Relaxed structures: YPdAs

In YPdAs, every Pd atom was replaced by Cu, Zn or Ag. Each began in the structure of YPdAs, and the atoms and the lattice relaxed within its symmetry.

YPdAs (P-6m2), relaxed in PBEsol (our DFT code):
{"group": "P-6m2", "cell": {"a": 4.231, "c": 3.793}, "sites": [["As", "1f", "2/3", "1/3", 0.5], ["Pd", "1d", "1/3", "2/3", 0.5], ["Y", "1a", 0, 0, 0]]}

YPdAs (P-6m2), relaxed in LDA (Quantum ESPRESSO):
{"group": "P-6m2", "cell": {"a": 4.208, "c": 3.745}, "sites": [["As", "1f", "2/3", "1/3", 0.5], ["Pd", "1d", "1/3", "2/3", 0.5], ["Y", "1a", 0, 0, 0]]}

YPdAs (P-6m2), relaxed in optB88-vdW (CP2K):
{"group": "P-6m2", "cell": {"a": 4.311, "c": 3.837}, "sites": [["As", "1f", "2/3", "1/3", 0.5], ["Pd", "1d", "1/3", "2/3", 0.5], ["Y", "1a", 0, 0, 0]]}

YCuAs (P-6m2), relaxed in r2SCAN (our DFT code):
{"group": "P-6m2", "cell": {"a": 4.051, "c": 3.999}, "sites": [["As", "1f", "2/3", "1/3", 0.5], ["Cu", "1d", "1/3", "2/3", 0.5], ["Y", "1a", 0, 0, 0]]}

YCuAs (P-6m2), relaxed in PBEsol (our DFT code):
{"group": "P-6m2", "cell": {"a": 4.03, "c": 3.922}, "sites": [["As", "1f", "2/3", "1/3", 0.5], ["Cu", "1d", "1/3", "2/3", 0.5], ["Y", "1a", 0, 0, 0]]}

YCuAs (P-6m2), relaxed in LDA (Quantum ESPRESSO):
{"group": "P-6m2", "cell": {"a": 3.997, "c": 3.878}, "sites": [["As", "1f", "2/3", "1/3", 0.5], ["Cu", "1d", "1/3", "2/3", 0.5], ["Y", "1a", 0, 0, 0]]}

YCuAs (P-6m2), relaxed in optB88-vdW (CP2K):
{"group": "P-6m2", "cell": {"a": 4.109, "c": 3.974}, "sites": [["As", "1f", "2/3", "1/3", 0.5], ["Cu", "1d", "1/3", "2/3", 0.5], ["Y", "1a", 0, 0, 0]]}

YZnAs (P-6m2), unstable to distortion according to a learned potential, relaxed in PBEsol (our DFT code):
{"group": "P-6m2", "cell": {"a": 4.177, "c": 3.837}, "sites": [["As", "1f", "2/3", "1/3", 0.5], ["Y", "1a", 0, 0, 0], ["Zn", "1d", "1/3", "2/3", 0.5]]}

YZnAs (P-6m2), unstable to distortion according to a learned potential, relaxed in LDA (Quantum ESPRESSO):
{"group": "P-6m2", "cell": {"a": 4.134, "c": 3.798}, "sites": [["As", "1f", "2/3", "1/3", 0.5], ["Y", "1a", 0, 0, 0], ["Zn", "1d", "1/3", "2/3", 0.5]]}

YZnAs (P-6m2), unstable to distortion according to a learned potential, relaxed in optB88-vdW (CP2K):
{"group": "P-6m2", "cell": {"a": 4.285, "c": 3.873}, "sites": [["As", "1f", "2/3", "1/3", 0.5], ["Y", "1a", 0, 0, 0], ["Zn", "1d", "1/3", "2/3", 0.5]]}

YAgAs (P-6m2), unstable to distortion according to a learned potential, relaxed in PBEsol (our DFT code):
{"group": "P-6m2", "cell": {"a": 4.307, "c": 3.877}, "sites": [["Ag", "1d", "1/3", "2/3", 0.5], ["As", "1f", "2/3", "1/3", 0.5], ["Y", "1a", 0, 0, 0]]}

YAgAs (P-6m2), unstable to distortion according to a learned potential, relaxed in LDA (Quantum ESPRESSO):
{"group": "P-6m2", "cell": {"a": 4.273, "c": 3.834}, "sites": [["Ag", "1d", "1/3", "2/3", 0.5], ["As", "1f", "2/3", "1/3", 0.5], ["Y", "1a", 0, 0, 0]]}

YAgAs (P-6m2), unstable to distortion according to a learned potential, relaxed in TM (VASP):
{"group": "P-6m2", "cell": {"a": 4.326, "c": 3.868}, "sites": [["Ag", "1d", "1/3", "2/3", 0.5], ["As", "1f", "2/3", "1/3", 0.5], ["Y", "1a", 0, 0, 0]]}

YAgAs (P-6m2), unstable to distortion according to a learned potential, relaxed in optB88-vdW (CP2K):
{"group": "P-6m2", "cell": {"a": 4.4, "c": 3.921}, "sites": [["Ag", "1d", "1/3", "2/3", 0.5], ["As", "1f", "2/3", "1/3", 0.5], ["Y", "1a", 0, 0, 0]]}

YAgAs (P-6m2), held on the lattice of YPdAs, relaxed in r2SCAN (our DFT code):
{"group": "P-6m2", "cell": {"a": 4.258, "c": 3.86}, "sites": [["Ag", "1d", "1/3", "2/3", 0.5], ["As", "1f", "2/3", "1/3", 0.5], ["Y", "1a", 0, 0, 0]]}

YAgAs (P-6m2), held on the lattice of YPdAs, relaxed in PBEsol (our DFT code):
{"group": "P-6m2", "cell": {"a": 4.231, "c": 3.793}, "sites": [["Ag", "1d", "1/3", "2/3", 0.5], ["As", "1f", "2/3", "1/3", 0.5], ["Y", "1a", 0, 0, 0]]}

YAgAs (P-6m2), held on the lattice of YPdAs, relaxed in LDA (Quantum ESPRESSO):
{"group": "P-6m2", "cell": {"a": 4.207, "c": 3.745}, "sites": [["Ag", "1d", "1/3", "2/3", 0.5], ["As", "1f", "2/3", "1/3", 0.5], ["Y", "1a", 0, 0, 0]]}

YAgAs (P-6m2), held on the lattice of YPdAs, relaxed in TM (VASP):
{"group": "P-6m2", "cell": {"a": 4.251, "c": 3.782}, "sites": [["Ag", "1d", "1/3", "2/3", 0.5], ["As", "1f", "2/3", "1/3", 0.5], ["Y", "1a", 0, 0, 0]]}

YAgAs (P-6m2), held on the lattice of YPdAs, relaxed in optB88-vdW (CP2K):
{"group": "P-6m2", "cell": {"a": 4.311, "c": 3.837}, "sites": [["Ag", "1d", "1/3", "2/3", 0.5], ["As", "1f", "2/3", "1/3", 0.5], ["Y", "1a", 0, 0, 0]]}
